Tetragonal Ti6MoGa from first principles

This crystal was built from Ti6MoZn (I4/mmm) by replacing Zn by Ga.

The geometry is from r2SCAN (500 eV cutoff) under symmetry constraints. Values from the hybrid HSE06 and PBEsol follow a separate relaxation.

Computing times, on virtual CPUs of a shared AMD EPYC server
Method | k-points | One run
r2SCAN | 9×9×9 | 73 s on 1 CPU
PBEsol | 9×9×9 | 32 s on 1 CPU
r2SCAN+SOC | 9×9×9 | 75 s on 2 CPUs
HSE06 | 7×7×7 | 40 s on 6 CPUs
One run is the wall time to compute the 8-atom cell from scratch, at fixed geometry with those k-points, plus any analysis of its bands, orbitals and charges, which differs between methods.

The resistivity is only the part that phonons cause in a perfect, ordered crystal, by the Boltzmann equation with harmonic phonons and no thermal expansion. In tests, half of 74 compounds measured 1.1 to 2 times r2SCAN's value, or 1.2 to 2.1 times PBEsol's, in part from their defects. A quarter measured more, carbides often several times as much, and a few about a third less than was computed. With a mean free path under about 3 nm a real metal's resistivity begins to saturate. That is left out, and may be why PBEsol puts titanium's and vanadium's about 25% high. Vanadium's is 60% high in r2SCAN, which makes its coupling too strong. The mean over directions is the inverse of the mean conductivity, and is near a polycrystal's value. HSE06 tends to make a metal's bands too wide and its moments too large, so a GGA is often nearer to measurement.

The crystal is tetragonal (I4/mmm). Its primitive cell in POSCAR format:
Ti6MoGa
1.0
-4.2698 0 0
0 4.2698 0
2.1349 -2.1349 -7.2055
Ti Ga Mo
6 1 1
Direct
0.7526 0.7526 0.5052
0.2474 0.2474 0.4948
0.8831 0.3831 0.7662
0.1169 0.6169 0.2338
0.3831 0.8831 0.7662
0.6169 0.1169 0.2338
0.5 0.5 0
0 0 0

Property | r2SCAN | HSE06 | PBEsol
Formation energy (eV/atom) | −0.181 | −0.165 | −0.178
Volume per atom (Å³) | 16.42 | 16.35 | 15.92
Resistivity from phonons at 300 K (mean over directions), in μΩ cm | 78.9 | n/a | 66.1
Bulk modulus (GPa) | n/a | 139 | 135

It has no band gap in r2SCAN, and the states at the Fermi level are mainly Ti d. It has none in HSE06 either.

At 0 K, r2SCAN finds no imaginary vibration in a supercell of 216 atoms.